Monoclinic Sr2BaNbO6 from first principles

Sr2BaNbO6 was derived from Sr2CaNbO6 (C2/m) by replacing Ca by Ba.

Method
Structure relaxed by r2SCAN in the program VASP. Relaxed separately: the machine-learned potential MACE-MPA-0.

Computing times, on virtual CPUs of a shared Intel Xeon server
Method | k-points | One run
r2SCAN (VASP) | 7×7×6 | not given
r2SCAN (GPAW) | 7×7×6 | 8.3 min on 8 CPUs
MACE-MPA-0 | n/a | under 1 s on 1 CPU
One run is the wall time to compute the 10-atom cell from scratch, at fixed geometry with those k-points, plus any analysis of its bands, orbitals and charges, which differs between methods.

A machine-learned potential finds that this structure, once disturbed, distorts and gains at least 34 meV per atom. The density of states is a broadened average over interpolated bands, and can be 20% or more from the value at the Fermi level itself.

Structure
The crystal is monoclinic (C2/m). Its primitive cell in fractional coordinates:
a, b, c = 6.012, 6.012, 6.13 Å; α, β, γ = 116.78°, 116.78°, 60.5°
O 0.3014 0.3014 0.1635
O 0.6986 0.6986 0.8365
O 0.8095 0.352 0.3704
O 0.1905 0.648 0.6296
O 0.648 0.1905 0.6296
O 0.352 0.8095 0.3704
Ba 0 0 0
Sr 0.2427 0.2427 0.7092
Sr 0.7573 0.7573 0.2908
Nb 0.5 0.5 0.5

Stability
At 0 K, MACE-MPA-0 finds it unstable against strain.

Properties
Property | Method and value
Formation energy (eV/atom) | r2SCAN gives −2.863, MACE-MPA-0 gives −2.723
Volume per atom (Å³) | r2SCAN gives 16.45, MACE-MPA-0 gives 16.97
Density of states at E_F (states/eV per atom) | r2SCAN gives 0.97

It has no band gap in r2SCAN, and the states at the Fermi level are mainly O p. The hybrid HSE06 in the program VASP has no result, as it failed a test of convergence.